Mg2Hg2ZnS5 (I-4m2)

Mg2Hg2ZnS5 was built from Cd2Hg2ZnS5 (I-4m2; itself made from CdS by substitution) by replacing Cd by Mg.

We optimised the atoms and lattice with plane-wave r2SCAN in our DFT code, keeping the symmetry. We then ran the hybrid HSE06 (VASP) on the result. For comparison we relaxed it with PBEsol (our DFT code).

Computing times, on virtual CPUs of a shared Intel Xeon server
Method | k-points | One run
r2SCAN (our DFT code) | 6×6×6 | 4 min on 1 CPU
PBEsol (our DFT code) | 6×6×6 | 2.1 min on 1 CPU
SCAN+rVV10 (VASP) | 6×6×6 | not given
PBE0 (VASP) | 4×4×4 | not given
HSE06 (VASP) | 4×4×4 | not given
One run is the wall time to compute the 10-atom cell from scratch, at fixed geometry with those k-points, plus any analysis of its bands, orbitals and charges, which differs between methods.

Spin-orbit coupling is left out of the properties listed below, though the crystal holds Hg. The formation energy's elemental references include the S8 molecule.

{"space_group": "I-4m2 (No. 119)", "abc_angstrom": [4.032, 4.032, 28.614], "angles": [90, 90, 90], "sites": [["S", "2c", 0, 0.5, 0.25], ["S", "4f", 0.5, 0, 0.1529], ["S", "4f", 0, 0.5, 0.0431], ["Zn", "2b", 0, 0, 0.5], ["Mg", "4e", 0, 0, 0.299], ["Hg", "4e", 0, 0, 0.0979]]}

Mg has 4 S at 2.44 to 2.46 Å; Zn has 4 S at 2.36 Å; Hg has 4 S at 2.56 Å.

At 0 K, r2SCAN finds no imaginary vibration at the zone centre.

Property | Method and value
Band gap (eV) | r2SCAN gives 1.49, HSE06 gives 2.11, PBEsol gives 1.04
Formation energy (eV/atom) | r2SCAN gives −0.944, PBEsol gives −0.802
Volume per atom (Å³) | r2SCAN gives 23.26, PBEsol gives 22.88
Harmonic-mean electron mass (m_e) | r2SCAN gives 0.186
Harmonic-mean hole mass (m_e) | r2SCAN gives 0.47
Highest TO phonon at Γ (cm⁻¹) | r2SCAN gives 376, PBEsol gives 370

In r2SCAN the gap is direct; the valence edge is mainly S p; the conduction edge is mainly Hg s and S s. PBE0 typically makes a semiconductor's gap 0.5 eV too wide. The hybrid PBE0 in the program VASP disagrees on the band gap, giving 2.76 eV.